YRhSe (F-43m)

YRhSe was built from YRhTe (F-43m) by replacing Te by Se.

Structure relaxed by r2SCAN in the program VASP. Also run on that structure: the hybrid HSE12 (VASP). Relaxed separately: PBEsol (Quantum ESPRESSO) and the machine-learned potential SevenNet-0.

Computing times, on virtual CPUs of a shared Intel Xeon server
Method | k-points | One run
r2SCAN (VASP) | 8×8×8 | not given
r2SCAN (GPAW) | 8×8×8 | 48 s on 2 CPUs
PBEsol (Quantum ESPRESSO) | 8×8×8 | not given
rSCAN (GPAW) | 8×8×8 | 44 s on 2 CPUs
SCAN+rVV10 (VASP) | 8×8×8 | not given
HSE06 (VASP) | 5×5×5 | not given
HSE12 (VASP) | 5×5×5 | not given
SevenNet-0 | n/a | under 1 s on 1 CPU
One run is the wall time to compute the 3-atom cell from scratch, at fixed geometry with those k-points, plus any analysis of its bands, orbitals and charges, which differs between methods.

HSE12 is a refit of the screened hybrid HSE06, with more exact exchange.

The crystal is cubic (F-43m). Its primitive cell in POSCAR format:
YRhSe
1.0
0 3.145 3.145
3.145 0 3.145
3.145 3.145 0
Y Rh Se
1 1 1
Direct
0 0 0
0.75 0.75 0.75
0.5 0.5 0.5

At 0 K, PBEsol finds no imaginary vibration at the zone centre.

Band gap (eV): r2SCAN gives 0.00, PBEsol gives 0.00, HSE12 gives 0.27
Formation energy (eV/atom): r2SCAN gives −1.206, PBEsol gives −1.087, SevenNet-0 gives −0.937
Volume per atom (Å³): r2SCAN gives 20.74, PBEsol gives 20.18, SevenNet-0 gives 21.52
Bulk modulus (GPa): PBEsol gives 111, SevenNet-0 gives 101
Shear modulus (GPa): PBEsol gives 39, SevenNet-0 gives 13
Debye temperature from elasticity (K): PBEsol gives 280, SevenNet-0 gives 167
Highest TO phonon at Γ (cm⁻¹): PBEsol gives 194, SevenNet-0 gives 163

It has no band gap in r2SCAN.